Relaxed structures: In3Al2N5

One point defect at a time was put into In3Al2N5: N vacancy (site 2 of 3); Al vacancy. The perfect cell has 50 atoms. Its lattice was held, and the atoms relaxed.

In3Al2N5 (I-4m2), relaxed in r2SCAN:
{"group": "I-4m2", "cell": {"a": 3.338, "c": 23.894}, "sites": [["Al", "4e", 0, 0, 0.0971], ["In", "2b", 0, 0, 0.5], ["In", "4e", 0, 0, 0.3058], ["N", "2c", 0, 0.5, 0.25], ["N", "4f", 0, 0.5, 0.0566], ["N", "4f", 0, 0.5, 0.6375]]}

In3Al2N5 (I-4m2), relaxed in PBEsol:
{"group": "I-4m2", "cell": {"a": 3.34, "c": 23.799}, "sites": [["Al", "4e", 0, 0, 0.0971], ["In", "2b", 0, 0, 0.5], ["In", "4e", 0, 0, 0.3058], ["N", "2c", 0, 0.5, 0.25], ["N", "4f", 0, 0.5, 0.0565], ["N", "4f", 0, 0.5, 0.6377]]}

In3Al2N5 (I-4m2), relaxed in r2SCAN+D3(BJ)-ATM:
{"group": "I-4m2", "cell": {"a": 3.33, "c": 23.842}, "sites": [["Al", "4e", 0, 0, 0.0971], ["In", "2b", 0, 0, 0.5], ["In", "4e", 0, 0, 0.3059], ["N", "2c", 0, 0.5, 0.25], ["N", "4f", 0, 0.5, 0.0566], ["N", "4f", 0, 0.5, 0.6375]]}

A neutral N vacancy (site 2 of 3) in In3Al2N5 (I-4m2), 50-atom cell, relaxed in r2SCAN:
49
Lattice="-6.6759 3.3379 0 -3.3379 -6.6759 0 -1.669 5.0069 11.9471" pbc="T T T"
In -5.026 -5.018 0.018
In -5.007 -1.669 0.042
In -4.988 1.68 0.018
N -8.345 -3.319 1.336
N -1.669 -0.018 1.336
N -5.006 -3.345 1.355
N -8.345 0 1.351
N -5.007 0.007 1.355
Al -6.678 -3.333 2.332
Al -3.335 -3.34 2.334
Al -6.679 0.002 2.334
Al -3.336 -0.005 2.332
Al -6.676 3.338 2.321
N -10.012 -1.674 3.282
N -6.669 -1.666 3.288
N -3.345 -1.672 3.288
N -6.678 1.674 3.282
N -3.338 1.669 3.276
In -8.339 -1.684 4.647
In -8.351 1.684 4.647
In -5.008 1.66 4.644
In -1.667 1.678 4.644
In -5.007 -1.669 4.67
N -5.037 -3.342 5.999
N -8.345 0 5.956
N -4.976 0.004 5.999
N -8.377 3.35 5.984
N -4.975 3.326 5.984
In -6.678 -0.066 7.274
In -10.012 0.066 7.274
In -6.676 3.338 7.257
In -3.333 0.195 7.39
In -3.343 3.143 7.39
N -6.655 -1.743 8.644
N -10.035 1.743 8.644
N -6.779 1.65 8.611
N -6.572 5.026 8.611
Al -5.007 -1.669 9.591
Al -8.398 1.677 9.603
Al -4.954 4.999 9.603
Al -5.281 1.664 9.693
Al -8.071 5.012 9.693
N -8.345 0 10.578
N -5.019 0.017 10.561
N -5.011 3.308 10.569
N -8.341 3.368 10.569
N -8.333 6.659 10.561
In -3.33 3.316 11.937
In -10.022 3.36 11.937

A neutral N vacancy (site 2 of 3) in In3Al2N5 (I-4m2), 50-atom cell, relaxed in PBEsol:
49
Lattice="-6.6796 3.3398 0 -3.3398 -6.6796 0 -1.6699 5.0097 11.8996" pbc="T T T"
In -5.028 -5.018 0.015
In -5.01 -1.67 0.037
In -4.992 1.679 0.015
N -8.349 -3.323 1.329
N -5.009 -3.346 1.347
N -8.349 0 1.344
N -5.01 0.007 1.347
N -1.67 -0.017 1.329
Al -6.681 -3.336 2.323
Al -3.337 -3.342 2.326
Al -6.683 0.002 2.326
Al -3.338 -0.004 2.323
Al -6.68 3.34 2.312
N -10.017 -1.675 3.274
N -6.672 -1.667 3.281
N -3.347 -1.673 3.281
N -6.682 1.675 3.274
N -3.34 1.67 3.268
In -8.343 -1.686 4.632
In -8.356 1.686 4.632
In -5.012 1.661 4.628
In -1.668 1.679 4.628
In -5.01 -1.67 4.655
N -8.349 0 5.932
N -5.041 -3.344 5.977
N -4.978 0.004 5.977
N -4.977 3.326 5.962
N -8.382 3.353 5.962
In -6.681 -0.065 7.244
In -10.018 0.065 7.244
In -6.68 3.34 7.227
In -3.335 0.195 7.361
In -3.345 3.144 7.361
N -6.66 -1.745 8.604
N -10.039 1.745 8.604
N -6.778 1.65 8.57
N -6.581 5.029 8.57
Al -5.01 -1.67 9.553
Al -8.4 1.678 9.565
Al -5.268 1.665 9.648
Al -8.091 5.015 9.648
Al -4.96 5.002 9.565
N -8.349 0 10.536
N -5.019 0.015 10.522
N -5.012 3.312 10.529
N -8.347 3.367 10.529
N -8.34 6.665 10.522
In -3.332 3.32 11.891
In -10.027 3.36 11.891

A neutral N vacancy (site 2 of 3) in In3Al2N5 (I-4m2), 50-atom cell, relaxed in r2SCAN+D3(BJ)-ATM:
49
Lattice="-6.6609 3.3304 0 -3.3304 -6.6609 0 -1.6652 4.9957 11.9212" pbc="T T T"
In -5.014 -5.006 0.017
In -4.996 -1.665 0.04
In -4.978 1.676 0.017
N -8.326 -3.312 1.333
N -8.326 0 1.349
N -1.665 -0.018 1.333
N -4.995 -3.337 1.352
N -4.996 0.007 1.352
Al -6.662 -3.326 2.326
Al -3.327 -3.333 2.329
Al -6.664 0.002 2.329
Al -3.329 -0.005 2.326
Al -6.661 3.33 2.316
N -9.99 -1.671 3.275
N -6.654 -1.662 3.281
N -3.338 -1.668 3.281
N -6.663 1.671 3.275
N -3.33 1.665 3.268
In -8.32 -1.681 4.637
In -8.332 1.681 4.637
In -4.997 1.656 4.635
In -1.664 1.675 4.635
In -4.996 -1.665 4.661
N -8.326 0 5.942
N -5.029 -3.334 5.989
N -4.963 0.004 5.989
N -8.36 3.343 5.973
N -4.962 3.318 5.973
In -6.661 3.33 7.241
In -6.663 -0.067 7.258
In -9.99 0.067 7.258
In -3.325 0.198 7.38
In -3.336 3.132 7.38
N -6.64 -1.739 8.626
N -6.763 1.646 8.591
N -10.012 1.739 8.626
N -6.558 5.015 8.591
Al -4.996 -1.665 9.57
Al -8.378 1.673 9.583
Al -4.944 4.988 9.583
Al -5.263 1.66 9.667
Al -8.059 5.001 9.667
N -5.007 0.017 10.537
N -4.999 3.3 10.544
N -8.323 3.361 10.544
N -8.315 6.644 10.537
N -8.326 0 10.554
In -3.323 3.309 11.911
In -9.999 3.352 11.911

A neutral Al vacancy in In3Al2N5 (I-4m2), 50-atom cell, spin-polarized, relaxed in r2SCAN:
49
Lattice="-6.6759 3.3379 0 -3.3379 -6.6759 0 -1.669 5.0069 11.9471" pbc="T T T"
N -4.613 -3.353 1.117
N -8.739 -3.323 1.117
N -8.255 0.019 1.329
N -5.007 0 1.334
N -1.759 -0.019 1.329
Al -3.205 -3.375 2.33
Al -3.374 -0.135 2.307
Al -6.64 0.135 2.307
Al -6.809 3.375 2.33
N -3.319 -1.761 3.308
N -10.014 -1.669 3.303
N -6.695 1.761 3.308
N -6.661 -1.27 3.524
N -3.353 1.27 3.524
In -8.363 -1.683 4.667
In -4.959 -1.675 4.67
In -8.345 1.669 4.676
In -5.055 1.675 4.67
In -1.65 1.683 4.667
N -5.011 -3.338 5.991
N -8.36 0 6.002
N -5.007 0 6.014
N -8.33 3.338 6.002
N -5.003 3.338 5.991
In -10.019 0.002 7.325
In -6.683 -0.004 7.319
In -3.331 0.004 7.319
In -6.67 3.336 7.325
In -3.338 3.338 7.319
N -6.675 -1.671 8.662
N -10.01 1.67 8.663
N -6.68 1.668 8.663
N -3.338 1.671 8.662
N -6.676 5.007 8.661
Al -5 -1.672 9.618
Al -8.345 1.669 9.62
Al -5.014 1.672 9.618
Al -8.345 5.006 9.613
Al -5.006 5.008 9.613
N -8.345 0.001 10.576
N -5.007 0 10.555
N -8.345 3.337 10.576
N -5.007 3.349 10.564
N -8.345 6.665 10.564
In -6.683 -0.046 11.915
In -3.338 3.338 11.907
In -10.007 3.384 11.915
In -6.689 3.357 11.918
In -6.662 6.657 11.918

A neutral Al vacancy in In3Al2N5 (I-4m2), 50-atom cell, spin-polarized, relaxed in PBEsol:
49
Lattice="-6.6796 3.3398 0 -3.3398 -6.6796 0 -1.6699 5.0097 11.8996" pbc="T T T"
N -4.622 -3.354 1.111
N -8.737 -3.326 1.111
N -8.26 0.019 1.319
N -5.01 0 1.324
N -1.76 -0.019 1.319
Al -3.211 -3.377 2.317
Al -3.377 -0.129 2.303
Al -6.643 0.129 2.303
Al -6.808 3.377 2.317
N -3.321 -1.762 3.302
N -10.019 -1.67 3.297
N -6.698 1.762 3.302
N -6.666 -1.279 3.51
N -3.354 1.279 3.51
In -8.362 -1.681 4.644
In -4.971 -1.676 4.646
In -5.048 1.676 4.646
In -1.658 1.681 4.644
In -8.349 1.67 4.657
N -5.013 -3.34 5.965
N -8.365 0.002 5.981
N -5.01 0 5.993
N -8.334 3.338 5.981
N -5.006 3.34 5.965
In -10.028 0 7.293
In -6.687 -0.002 7.289
In -3.332 0.002 7.289
In -6.671 3.339 7.293
In -3.34 3.34 7.285
N -6.68 -1.672 8.623
N -10.016 1.67 8.626
N -6.683 1.669 8.626
N -3.34 1.672 8.623
N -6.68 5.01 8.623
Al -5.005 -1.676 9.581
Al -8.349 1.67 9.584
Al -5.015 1.676 9.581
Al -8.349 5.005 9.576
Al -5.01 5.015 9.576
N -8.35 0.002 10.538
N -5.01 0 10.511
N -8.348 3.338 10.538
N -5.007 3.353 10.522
N -8.352 6.667 10.522
In -6.687 -0.039 11.874
In -3.34 3.34 11.862
In -10.012 3.379 11.874
In -6.691 3.353 11.877
In -6.668 6.666 11.877

A neutral Al vacancy in In3Al2N5 (I-4m2), 50-atom cell, spin-polarized, relaxed in r2SCAN+D3(BJ)-ATM:
49
Lattice="-6.6609 3.3304 0 -3.3304 -6.6609 0 -1.6652 4.9957 11.9212" pbc="T T T"
N -8.709 -3.316 1.122
N -4.613 -3.345 1.122
N -8.239 0.02 1.326
N -4.996 0 1.331
N -1.752 -0.02 1.326
Al -3.2 -3.366 2.326
Al -3.365 -0.132 2.3
Al -6.626 0.132 2.3
Al -6.791 3.366 2.326
N -3.311 -1.754 3.3
N -9.991 -1.665 3.296
N -6.681 1.754 3.3
N -6.646 -1.277 3.507
N -3.345 1.277 3.507
In -8.344 -1.682 4.655
In -4.949 -1.673 4.657
In -8.326 1.665 4.666
In -5.042 1.673 4.657
In -1.648 1.682 4.655
N -5 -3.33 5.979
N -8.34 -0.002 5.988
N -4.996 0 5.998
N -8.312 3.332 5.988
N -4.992 3.33 5.979
In -9.996 0.002 7.309
In -6.667 -0.005 7.303
In -3.324 0.005 7.303
In -6.656 3.329 7.309
In -3.33 3.33 7.305
N -6.66 -1.667 8.645
N -9.987 1.667 8.644
N -6.665 1.663 8.644
N -3.331 1.667 8.645
N -6.661 4.996 8.643
Al -4.989 -1.668 9.599
Al -8.326 1.665 9.599
Al -5.003 1.668 9.599
Al -8.326 4.994 9.593
Al -4.995 4.997 9.593
N -4.996 0 10.534
N -4.997 3.341 10.542
N -8.325 6.651 10.542
N -8.326 0.002 10.552
N -8.326 3.329 10.552
In -6.669 -0.045 11.891
In -6.676 3.348 11.894
In -3.33 3.33 11.88
In -9.983 3.375 11.891
In -6.645 6.643 11.894
